Crystal record: Zr4Ni4LiAg (P4/mnc)

Zr4Ni4LiAg was modelled from Zr2Ni2Ag (P4/mbm) by replacing 50% of the Ag by Li in an ordered pattern, then rearranging the Li and Ag atoms into a pattern of space group P4/mnc.

The geometry is from r2SCAN (VASP, 520 eV cutoff) under symmetry constraints. Values from PBEsol (VASP), the machine-learned potential PET-OMat-S and SOGGA (VASP) follow a separate relaxation.

Computing times, on virtual CPUs of a shared Intel Xeon server
Method | k-points | One run
r2SCAN (VASP) | 5×4×4 | not given
r2SCAN (GPAW) | 5×4×4 | 35 min on 8 CPUs
PBEsol (VASP) | 5×4×4 | not given
SOGGA (VASP) | 5×4×4 | not given
PET-OMat-S | n/a | under 1 s on 1 CPU
One run is the wall time to compute the 20-atom cell from scratch, at fixed geometry with those k-points, plus any analysis of its bands, orbitals and charges, which differs between methods.

The properties listed below are for a state with no moment on Ni. SOGGA is a GGA for solids, which keeps the gradient expansion to second order. The density of states is a broadened average over interpolated bands, and can be 20% or more from the value at the Fermi level itself. The k-mesh alone can make changes of about 3% in the density of states, so its trend here is hardly resolved.

Formation energy (eV/atom): r2SCAN gives −0.320, PBEsol gives −0.336, PET-OMat-S gives −0.344, SOGGA gives −0.311
Volume per atom (Å³): r2SCAN gives 16.53, PBEsol gives 16.12, PET-OMat-S gives 16.70, SOGGA gives 16.01
Bulk modulus (GPa): PET-OMat-S gives 114
Density of states within 0.4 eV of E_F (states/eV per atom): r2SCAN gives 0.74, PBEsol gives 0.81, SOGGA gives 0.81

It has no band gap in r2SCAN, and the states at the Fermi level are mainly Zr d and Ni d.

At 0 K, PET-OMat-S finds a vibration that is very soft or unstable.

data_Zr4Ni4LiAg
_symmetry_space_group_name_H-M 'P4/mnc'
_symmetry_Int_Tables_number 128
_cell_length_a 7.187
_cell_length_b 7.187
_cell_length_c 6.401
_cell_angle_alpha 90
_cell_angle_beta 90
_cell_angle_gamma 90
loop_
_atom_site_label
_atom_site_fract_x
_atom_site_fract_y
_atom_site_fract_z
Ni1 0.128 0.3727 0
Zr1 0.3329 0.1671 0.25
Li1 0 0 0
Ag1 0 0 0.5